Relaxed structures: In2Ga6Se7S

One point defect at a time was put into In2Ga6Se7S: Se vacancy (site 3 of 7); Se vacancy (site 6 of 7); Ga-on-In antisite (site 1 of 2). The perfect cell has 48 atoms. Its lattice was held, and the atoms relaxed.

In2Ga6Se7S (P3m1), relaxed in rVV10:
{"group": "P3m1", "cell": {"a": 3.884, "c": 32.472}, "sites": [["Ga", "1a", 0, 0, 0.2045], ["Ga", "1b", "1/3", "2/3", 0.7084], ["Ga", "1c", "2/3", "1/3", 0.0347], ["Ga", "1c", "2/3", "1/3", 0.4619], ["Ga", "1c", "2/3", "1/3", 0.5382], ["Ga", "1c", "2/3", "1/3", 0.9581], ["In", "1a", 0, 0, 0.2864], ["In", "1b", "1/3", "2/3", 0.7902], ["S", "1a", 0, 0, 0.9281], ["Se", "1a", 0, 0, 0.0704], ["Se", "1b", "1/3", "2/3", 0.4261], ["Se", "1b", "1/3", "2/3", 0.574], ["Se", "1c", "2/3", "1/3", 0.1685], ["Se", "1c", "2/3", "1/3", 0.3297], ["Se", "1c", "2/3", "1/3", 0.6723], ["Se", "1c", "2/3", "1/3", 0.8335]]}

A neutral Se vacancy (site 3 of 7) in In2Ga6Se7S (P3m1), 48-atom cell, relaxed in r2SCAN+D3(BJ):
{"group": "P31m", "cell": {"a": 6.57, "c": 32.587}, "sites": [["Ga", "1a", 0, 0, 0.0334], ["Ga", "1a", 0, 0, 0.465], ["Ga", "1a", 0, 0, 0.5396], ["Ga", "1a", 0, 0, 0.9585], ["Ga", "2b", "1/3", "2/3", 0.0336], ["Ga", "2b", "1/3", "2/3", 0.4657], ["Ga", "2b", "1/3", "2/3", 0.5404], ["Ga", "2b", "1/3", "2/3", 0.9588], ["Ga", "3c", 0, 0.3333, 0.206], ["Ga", "3c", 0, 0.7157, 0.7046], ["In", "3c", 0, 0.3333, 0.2861], ["In", "3c", 0, 0.6881, 0.7857], ["S", "3c", 0, 0.3342, 0.9291], ["Se", "1a", 0, 0, 0.1709], ["Se", "1a", 0, 0, 0.3288], ["Se", "1a", 0, 0, 0.8351], ["Se", "2b", "1/3", "2/3", 0.1709], ["Se", "2b", "1/3", "2/3", 0.3288], ["Se", "2b", "1/3", "2/3", 0.6746], ["Se", "2b", "1/3", "2/3", 0.8247], ["Se", "3c", 0, 0.333, 0.0685], ["Se", "3c", 0, 0.6658, 0.4306], ["Se", "3c", 0, 0.6684, 0.5751]]}

A neutral Se vacancy (site 3 of 7) in In2Ga6Se7S (P3m1), 48-atom cell, relaxed in rVV10:
{"group": "P31m", "cell": {"a": 6.727, "c": 32.472}, "sites": [["Ga", "1a", 0, 0, 0.0429], ["Ga", "1a", 0, 0, 0.4598], ["Ga", "1a", 0, 0, 0.5361], ["Ga", "1a", 0, 0, 0.9662], ["Ga", "2b", "1/3", "2/3", 0.0425], ["Ga", "2b", "1/3", "2/3", 0.4588], ["Ga", "2b", "1/3", "2/3", 0.5354], ["Ga", "2b", "1/3", "2/3", 0.9659], ["Ga", "3c", 0, 0.2861, 0.2964], ["Ga", "3c", 0, 0.6667, 0.7946], ["In", "3c", 0, 0.3127, 0.2129], ["In", "3c", 0, 0.6667, 0.7127], ["S", "3c", 0, 0.6653, 0.0728], ["Se", "1a", 0, 0, 0.1628], ["Se", "1a", 0, 0, 0.6692], ["Se", "1a", 0, 0, 0.8307], ["Se", "2b", "1/3", "2/3", 0.1731], ["Se", "2b", "1/3", "2/3", 0.3275], ["Se", "2b", "1/3", "2/3", 0.6692], ["Se", "2b", "1/3", "2/3", 0.8307], ["Se", "3c", 0, 0.3313, 0.4233], ["Se", "3c", 0, 0.3343, 0.5715], ["Se", "3c", 0, 0.667, 0.9302]]}

A neutral Se vacancy (site 6 of 7) in In2Ga6Se7S (P3m1), 48-atom cell, relaxed in r2SCAN+D3(BJ):
{"group": "P31m", "cell": {"a": 6.57, "c": 32.587}, "sites": [["Ga", "1a", 0, 0, 0.0361], ["Ga", "1a", 0, 0, 0.4621], ["Ga", "1a", 0, 0, 0.5368], ["Ga", "1a", 0, 0, 0.9614], ["Ga", "2b", "1/3", "2/3", 0.0369], ["Ga", "2b", "1/3", "2/3", 0.4624], ["Ga", "2b", "1/3", "2/3", 0.5371], ["Ga", "2b", "1/3", "2/3", 0.962], ["Ga", "3c", 0, 0.2843, 0.2009], ["Ga", "3c", 0, 0.6667, 0.7097], ["In", "3c", 0, 0.3118, 0.282], ["In", "3c", 0, 0.6667, 0.7898], ["S", "3c", 0, 0.334, 0.9322], ["Se", "1a", 0, 0, 0.3315], ["Se", "1a", 0, 0, 0.6746], ["Se", "1a", 0, 0, 0.8325], ["Se", "2b", "1/3", "2/3", 0.1709], ["Se", "2b", "1/3", "2/3", 0.321], ["Se", "2b", "1/3", "2/3", 0.6746], ["Se", "2b", "1/3", "2/3", 0.8325], ["Se", "3c", 0, 0.3317, 0.0716], ["Se", "3c", 0, 0.6657, 0.4274], ["Se", "3c", 0, 0.667, 0.572]]}

A neutral Se vacancy (site 6 of 7) in In2Ga6Se7S (P3m1), 48-atom cell, relaxed in rVV10:
{"group": "P31m", "cell": {"a": 6.727, "c": 32.472}, "sites": [["Ga", "1a", 0, 0, 0.0399], ["Ga", "1a", 0, 0, 0.4625], ["Ga", "1a", 0, 0, 0.5391], ["Ga", "1a", 0, 0, 0.9634], ["Ga", "2b", "1/3", "2/3", 0.0393], ["Ga", "2b", "1/3", "2/3", 0.4622], ["Ga", "2b", "1/3", "2/3", 0.5387], ["Ga", "2b", "1/3", "2/3", 0.9625], ["Ga", "3c", 0, 0.3333, 0.2908], ["Ga", "3c", 0, 0.714, 0.8003], ["In", "3c", 0, 0.3333, 0.2088], ["In", "3c", 0, 0.6875, 0.7168], ["S", "3c", 0, 0.6658, 0.0697], ["Se", "1a", 0, 0, 0.1655], ["Se", "1a", 0, 0, 0.3269], ["Se", "1a", 0, 0, 0.6664], ["Se", "2b", "1/3", "2/3", 0.1655], ["Se", "2b", "1/3", "2/3", 0.3269], ["Se", "2b", "1/3", "2/3", 0.6769], ["Se", "2b", "1/3", "2/3", 0.8313], ["Se", "3c", 0, 0.3329, 0.4265], ["Se", "3c", 0, 0.3346, 0.5747], ["Se", "3c", 0, 0.6685, 0.927]]}

A neutral Ga-on-In antisite (site 1 of 2) in In2Ga6Se7S (P3m1), 48-atom cell, relaxed in r2SCAN+D3(BJ):
{"group": "P31m", "cell": {"a": 6.57, "c": 32.587}, "sites": [["Ga", "1a", 0, 0, 0.7144], ["Ga", "1a", 0, 0, 0.7905], ["Ga", "2b", "1/3", "2/3", 0.7089], ["Ga", "3c", 0, 0.3332, 0.0331], ["Ga", "3c", 0, 0.3333, 0.9583], ["Ga", "3c", 0, 0.3334, 0.5384], ["Ga", "3c", 0, 0.3336, 0.4637], ["Ga", "3c", 0, "2/3", 0.2052], ["In", "2b", "1/3", "2/3", 0.7883], ["In", "3c", 0, 0.6667, 0.2853], ["S", "3c", 0, 0.6663, 0.9286], ["Se", "1a", 0, 0, 0.4289], ["Se", "1a", 0, 0, 0.5732], ["Se", "2b", "1/3", "2/3", 0.4288], ["Se", "2b", "1/3", "2/3", 0.5733], ["Se", "3c", 0, 0.3169, 0.8288], ["Se", "3c", 0, 0.3264, 0.6757], ["Se", "3c", 0, 0.3333, 0.3279], ["Se", "3c", 0, 0.3333, 0.1701], ["Se", "3c", 0, 0.6666, 0.068]]}

A neutral Ga-on-In antisite (site 1 of 2) in In2Ga6Se7S (P3m1), 48-atom cell, relaxed in rVV10:
{"group": "P31m", "cell": {"a": 6.727, "c": 32.472}, "sites": [["Ga", "1a", 0, 0, 0.2084], ["Ga", "1a", 0, 0, 0.2863], ["Ga", "2b", "1/3", "2/3", 0.2916], ["Ga", "3c", 0, 0.3333, 0.7955], ["Ga", "3c", 0, 0.6665, 0.5374], ["Ga", "3c", 0, 0.6666, 0.461], ["Ga", "3c", 0, 0.6667, 0.0429], ["Ga", "3c", 0, 0.6669, 0.9663], ["In", "2b", "1/3", "2/3", 0.2104], ["In", "3c", 0, 0.3333, 0.7136], ["S", "3c", 0, 0.3338, 0.0731], ["Se", "1a", 0, 0, 0.4252], ["Se", "1a", 0, 0, 0.5731], ["Se", "2b", "1/3", "2/3", 0.4251], ["Se", "2b", "1/3", "2/3", 0.5733], ["Se", "3c", 0, 0.3335, 0.9305], ["Se", "3c", 0, 0.6667, 0.8316], ["Se", "3c", 0, 0.6667, 0.6702], ["Se", "3c", 0, 0.6732, 0.3259], ["Se", "3c", 0, 0.6833, 0.1692]]}
